Relaxed structures: MgZnO2

One point defect at a time was put into MgZnO2: O vacancy (next to 1 Mg and 5 Zn); O vacancy (next to 5 Mg and 1 Zn); F interstitial. The perfect cell has 32 atoms. Its lattice was held, and the atoms relaxed.

MgZnO2 (P2/m), relaxed in r2SCAN:
{"group": "P2/m", "cell": {"a": 5.186, "b": 2.999, "c": 9.936, "beta": 100.01}, "sites": [["Mg", "1b", 0, 0.5, 0], ["Mg", "1d", 0.5, 0, 0], ["Mg", "2n", 0.2503, 0.5, 0.7507], ["O", "2m", 0.1292, 0, 0.8769], ["O", "2m", 0.3731, 0, 0.6279], ["O", "2n", 0.1223, 0.5, 0.3732], ["O", "2n", 0.3772, 0.5, 0.1218], ["Zn", "1c", 0, 0, 0.5], ["Zn", "1h", 0.5, 0.5, 0.5], ["Zn", "2m", 0.2493, 0, 0.2478]]}

MgZnO2 (P2/m), relaxed in PBEsol:
{"group": "P2/m", "cell": {"a": 5.189, "b": 3.003, "c": 9.939, "beta": 100.0}, "sites": [["Mg", "1b", 0, 0.5, 0], ["Mg", "1d", 0.5, 0, 0], ["Mg", "2n", 0.2502, 0.5, 0.7502], ["O", "2m", 0.1291, 0, 0.8768], ["O", "2m", 0.3732, 0, 0.6276], ["O", "2n", 0.123, 0.5, 0.3735], ["O", "2n", 0.3771, 0.5, 0.122], ["Zn", "1c", 0, 0, 0.5], ["Zn", "1h", 0.5, 0.5, 0.5], ["Zn", "2m", 0.2492, 0, 0.2478]]}

MgZnO2 (P2/m), relaxed in r2SCAN+D4:
{"group": "P2/m", "cell": {"a": 5.172, "b": 2.99, "c": 9.908, "beta": 100.01}, "sites": [["Mg", "1b", 0, 0.5, 0], ["Mg", "1d", 0.5, 0, 0], ["Mg", "2n", 0.2504, 0.5, 0.7507], ["O", "2m", 0.1293, 0, 0.877], ["O", "2m", 0.3731, 0, 0.628], ["O", "2n", 0.1221, 0.5, 0.3732], ["O", "2n", 0.3773, 0.5, 0.1217], ["Zn", "1c", 0, 0, 0.5], ["Zn", "1h", 0.5, 0.5, 0.5], ["Zn", "2m", 0.2493, 0, 0.2478]]}

A neutral O vacancy (next to 1 Mg and 5 Zn) in MgZnO2 (P2/m), 32-atom cell, relaxed in r2SCAN:
31
Lattice="-5.1861 2.9988 -0.0005 5.1861 2.9988 0.0005 1.7278 2.9988 -9.7841" pbc="T T T"
Mg 1.742 7.497 -9.777
O 0.854 3.015 -8.562
O 3.5 4.498 -8.596
O 0.854 5.981 -8.562
O 3.448 7.497 -8.578
Mg -0.088 4.498 -7.401
Zn 2.556 3.078 -7.297
Zn 2.556 5.918 -7.297
Mg 0.022 7.497 -7.331
O -0.768 3.026 -6.138
O -3.429 4.498 -6.133
O -0.768 5.97 -6.138
Zn 3.132 4.498 -5.105
Zn 0.843 2.969 -4.867
Zn -1.701 4.498 -4.883
Zn 0.843 6.027 -4.867
O 0.037 4.498 -3.653
O 0.056 1.499 -3.632
O -2.585 2.995 -3.645
O 2.601 3.002 -3.644
Zn -0.853 2.975 -2.444
Zn 4.333 3.023 -2.443
Mg -3.438 4.498 -2.432
Mg 1.744 4.498 -2.434
O -1.739 1.499 -1.18
O -4.293 2.998 -1.199
O 0.894 2.999 -1.199
O -1.728 4.498 -1.188
Mg 0.013 1.499 -0.005
Mg -2.592 2.998 -0.001
Mg 2.594 2.999 -0.001

A neutral O vacancy (next to 1 Mg and 5 Zn) in MgZnO2 (P2/m), 32-atom cell, relaxed in PBEsol:
31
Lattice="-5.1888 3.0026 -0.0011 5.1888 3.0026 0.0011 1.7275 3.0026 -9.7875" pbc="T T T"
Mg 1.74 7.506 -9.781
O 0.853 3.019 -8.562
O 3.5 4.504 -8.596
O 0.853 5.989 -8.562
O 3.445 7.506 -8.576
Mg -0.088 4.504 -7.394
Zn 2.553 3.084 -7.299
Zn 2.553 5.924 -7.299
Mg 0.02 7.506 -7.328
O -0.769 3.028 -6.133
O -3.425 4.504 -6.135
O -0.769 5.98 -6.133
Zn 3.127 4.504 -5.113
Zn 0.843 2.974 -4.869
Zn -1.704 4.504 -4.885
Zn 0.843 6.033 -4.869
O -2.582 2.997 -3.652
O 2.607 3.008 -3.651
O 0.034 4.504 -3.656
O 0.055 1.501 -3.636
Zn -0.852 2.977 -2.445
Zn 4.337 3.028 -2.444
Mg -3.439 4.504 -2.439
Mg 1.745 4.504 -2.44
O -1.739 1.501 -1.183
O -4.295 3.002 -1.202
O 0.894 3.003 -1.201
O -1.728 4.504 -1.192
Mg 0.012 1.501 -0.005
Mg -2.594 3.001 -0.001
Mg 2.595 3.004 0

A neutral O vacancy (next to 1 Mg and 5 Zn) in MgZnO2 (P2/m), 32-atom cell, relaxed in r2SCAN+D4:
31
Lattice="-5.1716 2.9904 -0.0005 5.1716 2.9904 0.0005 1.7229 2.9904 -9.7575" pbc="T T T"
Mg 1.735 7.476 -9.749
O 3.489 4.486 -8.573
O 3.436 7.476 -8.556
O 0.85 3.007 -8.539
O 0.85 5.965 -8.539
Mg -0.09 4.486 -7.382
Zn 2.545 3.076 -7.272
Zn 2.545 5.895 -7.272
Mg 0.023 7.476 -7.314
O -0.765 3.017 -6.122
O -3.419 4.486 -6.117
O -0.765 5.954 -6.122
Zn 3.153 4.486 -5.077
Zn 0.849 2.969 -4.86
Zn -1.696 4.486 -4.869
Zn 0.849 6.002 -4.86
O 0.046 1.495 -3.633
O -2.58 2.989 -3.632
O 2.592 2.992 -3.632
O 0.038 4.486 -3.643
Zn -0.851 2.968 -2.436
Zn 4.321 3.013 -2.436
Mg -3.433 4.486 -2.428
Mg 1.738 4.486 -2.426
O -1.736 1.495 -1.177
O -4.282 2.991 -1.197
O 0.889 2.99 -1.197
O -1.726 4.486 -1.184
Mg 0.011 1.495 -0.005
Mg -2.587 2.99 -0.001
Mg 2.584 2.991 0

A neutral O vacancy (next to 5 Mg and 1 Zn) in MgZnO2 (P2/m), 32-atom cell, relaxed in r2SCAN:
31
Lattice="-5.1861 2.9988 -0.0005 5.1861 2.9988 0.0005 1.7278 2.9988 -9.7841" pbc="T T T"
Mg 4.344 5.998 -9.756
O -1.653 4.534 -8.601
O 3.534 4.463 -8.6
O 6.048 5.998 -8.567
Zn 2.148 5.998 -7.616
Mg -0.075 4.427 -7.274
Mg 5.111 4.57 -7.273
Zn -2.588 5.998 -7.35
O -0.835 2.999 -6.071
O 1.713 4.492 -6.117
O -0.849 5.998 -6.137
O 1.713 7.503 -6.117
Zn 0.868 2.999 -4.872
Zn -1.746 4.474 -4.914
Zn 3.44 4.523 -4.914
Zn 0.869 5.998 -4.893
O 0.029 1.493 -3.63
O -2.593 2.999 -3.619
O 2.598 2.999 -3.627
O 0.029 4.505 -3.63
Zn -0.851 5.998 -2.454
Zn -0.837 2.999 -2.433
Mg -3.429 4.501 -2.447
Mg 1.757 4.496 -2.447
O -1.702 1.509 -1.164
O -4.272 2.999 -1.212
O 0.92 2.999 -1.196
O -1.702 4.489 -1.164
Mg 0.057 1.457 -0.033
Mg -2.59 2.999 -0.027
Mg 0.057 4.541 -0.033

A neutral O vacancy (next to 5 Mg and 1 Zn) in MgZnO2 (P2/m), 32-atom cell, relaxed in PBEsol:
31
Lattice="-5.1888 3.0026 -0.0011 5.1888 3.0026 0.0011 1.7275 3.0026 -9.7875" pbc="T T T"
Mg 4.342 6.005 -9.76
O -1.656 4.539 -8.601
O 3.533 4.469 -8.6
O 6.049 6.005 -8.567
Zn 2.171 6.005 -7.608
Zn -2.591 6.005 -7.354
Mg -0.071 4.436 -7.273
Mg 5.117 4.572 -7.272
O -0.841 3.003 -6.071
O -3.471 4.511 -6.118
O 1.718 4.497 -6.117
O -0.848 6.005 -6.137
Zn 0.866 3.003 -4.875
Zn -1.746 4.481 -4.914
Zn 3.443 4.527 -4.913
Zn 0.869 6.005 -4.895
O 0.023 1.495 -3.635
O -2.595 3.003 -3.624
O 2.6 3.003 -3.633
O 0.023 4.511 -3.635
Mg -3.433 4.506 -2.454
Mg 1.755 4.501 -2.453
Zn -0.853 6.005 -2.454
Zn -0.84 3.003 -2.434
O -1.705 1.51 -1.168
O -4.276 3.003 -1.215
O 0.917 3.003 -1.197
O -1.705 4.495 -1.168
Mg 0.054 1.461 -0.031
Mg -2.59 3.003 -0.027
Mg 0.054 4.545 -0.031

A neutral O vacancy (next to 5 Mg and 1 Zn) in MgZnO2 (P2/m), 32-atom cell, relaxed in r2SCAN+D4:
31
Lattice="-5.1716 2.9904 -0.0005 5.1716 2.9904 0.0005 1.7229 2.9904 -9.7575" pbc="T T T"
Mg 4.331 5.981 -9.73
O -1.648 4.52 -8.578
O 3.523 4.451 -8.577
O 6.031 5.981 -8.544
Zn 2.144 5.981 -7.595
Mg -0.074 4.415 -7.255
Mg 5.098 4.556 -7.255
Zn -2.581 5.981 -7.33
O -0.837 2.99 -6.058
O 1.708 4.479 -6.101
O -0.844 5.981 -6.122
O 1.708 7.482 -6.101
Zn 0.865 2.99 -4.859
Zn -1.74 4.462 -4.901
Zn 3.431 4.509 -4.9
Zn 0.867 5.981 -4.88
O 0.029 1.489 -3.62
O -2.586 2.99 -3.608
O 2.591 2.99 -3.617
O 0.029 4.492 -3.62
Zn -0.835 2.99 -2.426
Mg -3.42 4.488 -2.44
Mg 1.752 4.483 -2.439
Zn -0.848 5.981 -2.446
O -1.698 1.504 -1.161
O -4.259 2.99 -1.209
O 0.917 2.99 -1.192
O -1.698 4.476 -1.161
Mg 0.056 1.453 -0.031
Mg -2.581 2.99 -0.025
Mg 0.056 4.527 -0.031

A neutral F interstitial in MgZnO2 (P2/m), 32-atom cell, spin-polarized, relaxed in r2SCAN:
33
Lattice="-5.1861 2.9988 -0.0005 5.1861 2.9988 0.0005 1.7278 2.9988 -9.7841" pbc="T T T"
O 0.935 5.998 -8.671
O 6.121 5.997 -8.67
O 3.531 7.497 -8.713
O 3.57 4.498 -8.632
Mg 0.171 7.497 -7.565
Mg 0.173 4.498 -7.535
Zn -2.467 5.976 -7.37
Zn 2.719 6.019 -7.37
O -0.844 3.461 -6.24
O 1.784 4.498 -6.224
O -0.844 5.535 -6.24
O 1.692 7.497 -6.177
F 4.427 4.498 -5.962
Zn 0.711 2.974 -4.977
Zn 0.711 6.022 -4.977
Zn -1.846 4.498 -4.852
Zn 3.081 4.498 -4.692
O 0.06 4.498 -3.655
O 0.041 1.499 -3.6
O -2.627 3.028 -3.619
O 2.559 2.97 -3.619
Zn -0.825 2.997 -2.454
Mg -3.454 4.498 -2.452
Zn -0.825 6 -2.454
Mg 1.714 4.498 -2.414
O -1.704 1.499 -1.238
O -4.255 3.004 -1.229
O 0.931 2.994 -1.229
O -1.696 4.498 -1.236
Mg 0.084 1.499 -0.058
Mg -2.54 2.994 -0.065
Mg 2.646 3.003 -0.064
Mg 0.082 4.498 -0.066

A neutral F interstitial in MgZnO2 (P2/m), 32-atom cell, spin-polarized, relaxed in PBEsol:
33
Lattice="-5.1888 3.0026 -0.0011 5.1888 3.0026 0.0011 1.7275 3.0026 -9.7875" pbc="T T T"
O 0.935 6.01 -8.673
O 6.124 6.001 -8.672
O 3.531 7.506 -8.716
O 3.57 4.504 -8.636
Mg 0.155 7.506 -7.552
Mg 0.171 4.504 -7.543
Zn -2.478 5.98 -7.383
Zn 2.711 6.03 -7.381
O -0.855 3.462 -6.251
O 1.776 4.504 -6.252
O -0.855 5.546 -6.251
O 1.68 7.506 -6.164
F 4.414 4.504 -5.928
Zn 0.693 2.971 -4.973
Zn 0.693 6.036 -4.973
Zn -1.853 4.504 -4.859
Zn 3.017 4.504 -4.707
O 0.083 4.504 -3.669
O 0.068 1.501 -3.589
O -2.603 3.033 -3.614
O 2.586 2.972 -3.612
Zn -0.816 2.995 -2.459
Mg -3.44 4.504 -2.452
Zn -0.816 6.012 -2.459
Mg 1.726 4.504 -2.409
O -1.697 1.501 -1.235
O -4.251 3.007 -1.23
O 0.938 2.998 -1.229
O -1.686 4.504 -1.24
Mg 0.088 1.501 -0.061
Mg -2.537 3 -0.065
Mg 2.652 3.005 -0.064
Mg 0.081 4.504 -0.067

A neutral F interstitial in MgZnO2 (P2/m), 32-atom cell, spin-polarized, relaxed in r2SCAN+D4:
33
Lattice="-5.1716 2.9904 -0.0005 5.1716 2.9904 0.0005 1.7229 2.9904 -9.7575" pbc="T T T"
O 3.522 7.476 -8.689
O 3.56 4.486 -8.609
O 0.932 5.981 -8.649
O 6.104 5.981 -8.648
Mg 0.174 4.486 -7.515
Mg 0.173 7.476 -7.547
Zn -2.458 5.961 -7.349
Zn 2.713 6.001 -7.348
O -0.839 3.452 -6.222
O 1.78 4.486 -6.204
O -0.839 5.519 -6.222
O 1.688 7.476 -6.162
F 4.413 4.486 -5.953
Zn 0.713 2.968 -4.964
Zn 0.713 6.004 -4.964
Zn -1.84 4.486 -4.836
Zn 3.082 4.486 -4.674
O 0.036 1.495 -3.593
O -2.626 3.02 -3.609
O 2.546 2.961 -3.609
O 0.057 4.486 -3.643
Zn -0.825 2.99 -2.446
Mg -3.448 4.486 -2.445
Mg 1.708 4.486 -2.408
Zn -0.825 5.982 -2.446
O -1.7 1.495 -1.236
O -4.244 2.996 -1.226
O 0.928 2.985 -1.225
O -1.693 4.486 -1.232
Mg 0.084 1.495 -0.058
Mg -2.534 2.986 -0.065
Mg 2.638 2.995 -0.064
Mg 0.082 4.486 -0.066
